Relaxed structures: Ti2FeIr2PdAl2

In Ti2FeIr2PdAl2, every Al atom was replaced by Zn or Tl. Each began in the structure of Ti2FeIr2PdAl2, and the atoms and the lattice relaxed within its symmetry.

Ti2FeIr2PdAl2 (P-4m2), spin-polarized, relaxed in TM (VASP):
{"group": "P-4m2", "cell": {"a": 4.166, "c": 6.36}, "sites": [["Al", "2g", 0, 0.5, 0.7556], ["Fe", "1a", 0, 0, 0], ["Ir", "1b", 0.5, 0.5, 0], ["Ir", "1d", 0, 0, 0.5], ["Pd", "1c", 0.5, 0.5, 0.5], ["Ti", "2g", 0, 0.5, 0.2371]]}

Ti2FeIr2PdAl2 (P-4m2), spin-polarized, relaxed in HSE06 (our DFT code):
{"group": "P-4m2", "cell": {"a": 4.134, "c": 6.479}, "sites": [["Al", "2g", 0, 0.5, 0.7572], ["Fe", "1a", 0, 0, 0], ["Ir", "1b", 0.5, 0.5, 0], ["Ir", "1d", 0, 0, 0.5], ["Pd", "1c", 0.5, 0.5, 0.5], ["Ti", "2g", 0, 0.5, 0.2356]]}

Ti2FeIr2PdZn2 (P-4m2), relaxed in HSE06 (our DFT code):
{"group": "P-4m2", "cell": {"a": 4.24, "c": 6.096}, "sites": [["Fe", "1a", 0, 0, 0], ["Ir", "1b", 0.5, 0.5, 0], ["Ir", "1d", 0, 0, 0.5], ["Pd", "1c", 0.5, 0.5, 0.5], ["Ti", "2g", 0, 0.5, 0.2338], ["Zn", "2g", 0, 0.5, 0.757]]}

Ti2FeIr2PdTl2 (P-4m2), relaxed in TM (VASP):
{"group": "P-4m2", "cell": {"a": 4.166, "c": 7.203}, "sites": [["Fe", "1a", 0, 0, 0], ["Ir", "1b", 0.5, 0.5, 0], ["Ir", "1d", 0, 0, 0.5], ["Pd", "1c", 0.5, 0.5, 0.5], ["Ti", "2g", 0, 0.5, 0.2303], ["Tl", "2g", 0, 0.5, 0.7545]]}

Ti2FeIr2PdTl2 (P-4m2), relaxed in r2SCAN (our DFT code):
{"group": "P-4m2", "cell": {"a": 4.187, "c": 7.207}, "sites": [["Fe", "1a", 0, 0, 0], ["Ir", "1b", 0.5, 0.5, 0], ["Ir", "1d", 0, 0, 0.5], ["Pd", "1c", 0.5, 0.5, 0.5], ["Ti", "2g", 0, 0.5, 0.2279], ["Tl", "2g", 0, 0.5, 0.7533]]}

Ti2FeIr2PdTl2 (P-4m2), relaxed in HSE06 (our DFT code):
{"group": "P-4m2", "cell": {"a": 4.22, "c": 7.047}, "sites": [["Fe", "1a", 0, 0, 0], ["Ir", "1b", 0.5, 0.5, 0], ["Ir", "1d", 0, 0, 0.5], ["Pd", "1c", 0.5, 0.5, 0.5], ["Ti", "2g", 0, 0.5, 0.228], ["Tl", "2g", 0, 0.5, 0.7533]]}

Ti2FeIr2PdTl2 (P-4m2), held on the lattice of Ti2FeIr2PdAl2, spin-polarized, relaxed in PBEsol (our DFT code):
{"group": "P-4m2", "cell": {"a": 4.155, "c": 6.354}, "sites": [["Fe", "1a", 0, 0, 0], ["Ir", "1b", 0.5, 0.5, 0], ["Ir", "1d", 0, 0, 0.5], ["Pd", "1c", 0.5, 0.5, 0.5], ["Ti", "2g", 0, 0.5, 0.2366], ["Tl", "2g", 0, 0.5, 0.7546]]}

Ti2FeIr2PdTl2 (P-4m2), held on the lattice of Ti2FeIr2PdAl2, spin-polarized, relaxed in TM (VASP):
{"group": "P-4m2", "cell": {"a": 4.166, "c": 6.359}, "sites": [["Fe", "1a", 0, 0, 0], ["Ir", "1b", 0.5, 0.5, 0], ["Ir", "1d", 0, 0, 0.5], ["Pd", "1c", 0.5, 0.5, 0.5], ["Ti", "2g", 0, 0.5, 0.2374], ["Tl", "2g", 0, 0.5, 0.7551]]}

Ti2FeIr2PdTl2 (P-4m2), held on the lattice of Ti2FeIr2PdAl2, spin-polarized, relaxed in r2SCAN (our DFT code):
{"group": "P-4m2", "cell": {"a": 4.215, "c": 6.295}, "sites": [["Fe", "1a", 0, 0, 0], ["Ir", "1b", 0.5, 0.5, 0], ["Ir", "1d", 0, 0, 0.5], ["Pd", "1c", 0.5, 0.5, 0.5], ["Ti", "2g", 0, 0.5, 0.2372], ["Tl", "2g", 0, 0.5, 0.7551]]}

Ti2FeIr2PdTl2 (P-4m2), held on the lattice of Ti2FeIr2PdAl2, spin-polarized, relaxed in HSE06 (our DFT code):
{"group": "P-4m2", "cell": {"a": 4.136, "c": 6.474}, "sites": [["Fe", "1a", 0, 0, 0], ["Ir", "1b", 0.5, 0.5, 0], ["Ir", "1d", 0, 0, 0.5], ["Pd", "1c", 0.5, 0.5, 0.5], ["Ti", "2g", 0, 0.5, 0.2381], ["Tl", "2g", 0, 0.5, 0.7548]]}
